Relaxed structures: BaAl4

Biaxial strain was applied to BaAl4 in the (001) plane. Positive strain is tensile. The atoms and the rest of the lattice relaxed, so that the only stress is the imposed one.

BaAl4 (I4/mmm), relaxed in LDA (GPAW):
{"group": "I4/mmm", "cell": {"a": 4.477, "c": 11.179}, "sites": [["Al", "4d", 0, 0.5, 0.25], ["Al", "4e", 0, 0, 0.3818], ["Ba", "2a", 0, 0, 0]]}

BaAl4 (I4/mmm), +1.5% biaxial strain in the (001) plane, relaxed in LDA (GPAW):
{"group": "I4/mmm", "cell": {"a": 4.544, "c": 11.071}, "sites": [["Al", "4d", 0, 0.5, 0.25], ["Al", "4e", 0, 0, 0.381], ["Ba", "2a", 0, 0, 0]]}

BaAl4 (I4/mmm), +3% biaxial strain in the (001) plane, relaxed in LDA (GPAW):
{"group": "I4/mmm", "cell": {"a": 4.611, "c": 10.918}, "sites": [["Al", "4d", 0, 0.5, 0.25], ["Al", "4e", 0, 0, 0.3795], ["Ba", "2a", 0, 0, 0]]}

BaAl4 (I4/mmm), +4.5% biaxial strain in the (001) plane, relaxed in LDA (GPAW):
{"group": "I4/mmm", "cell": {"a": 4.678, "c": 10.761}, "sites": [["Al", "4d", 0, 0.5, 0.25], ["Al", "4e", 0, 0, 0.3778], ["Ba", "2a", 0, 0, 0]]}

BaAl4 (I4/mmm), +4.5% biaxial strain in the (001) plane, other dimensions held, relaxed in LDA (GPAW):
{"group": "I4/mmm", "cell": {"a": 4.678, "c": 11.179}, "sites": [["Al", "4d", 0, 0.5, 0.25], ["Al", "4e", 0, 0, 0.3794], ["Ba", "2a", 0, 0, 0]]}
